Relaxed structures: Cd4Te3Se

Shear strain was applied to Cd4Te3Se between [001] and [110]. The strain is the decrease of the right angle between them, in hundredths of a radian. Only the atoms relaxed in the strained cells.

Cd4Te3Se (P-43m), +1.8% shear strain between [001] and [110], relaxed in PBEsol (VASP):
{"group": "Cm", "cell": {"a": 9.04, "b": 9.039, "c": 6.392, "beta": 91.03}, "sites": [["Cd", "2a", 0.0069, 0.5, 0.0076], ["Cd", "2a", 0.4894, 0.5, 0.0098], ["Cd", "4b", 0.2492, 0.2586, 0.4913], ["Se", "2a", 0.2504, 0.5, 0.2501], ["Te", "2a", 0.2513, 0, 0.2499], ["Te", "4b", 0.0018, 0.2495, 0.75]]}

Cd4Te3Se (P-43m), +3.6% shear strain between [001] and [110], relaxed in PBEsol (VASP):
{"group": "Cm", "cell": {"a": 9.041, "b": 9.039, "c": 6.393, "beta": 92.06}, "sites": [["Cd", "2a", 0.0051, 0.5, 0.0066], ["Cd", "2a", 0.4877, 0.5, 0.0105], ["Cd", "4b", 0.2484, 0.2587, 0.4912], ["Se", "2a", 0.251, 0.5, 0.2501], ["Te", "2a", 0.2525, 0, 0.25], ["Te", "4b", 0.0035, 0.249, 0.7502]]}

Cd4Te3Se (P-43m), +5.4% shear strain between [001] and [110], relaxed in PBEsol (VASP):
{"group": "Cm", "cell": {"a": 9.042, "b": 9.039, "c": 6.394, "beta": 93.09}, "sites": [["Cd", "2a", 0.003, 0.5, 0.0049], ["Cd", "2a", 0.4858, 0.5, 0.0118], ["Cd", "4b", 0.2478, 0.2587, 0.4911], ["Se", "2a", 0.2511, 0.5, 0.25], ["Te", "2a", 0.2538, 0, 0.2502], ["Te", "4b", 0.0054, 0.2483, 0.7505]]}
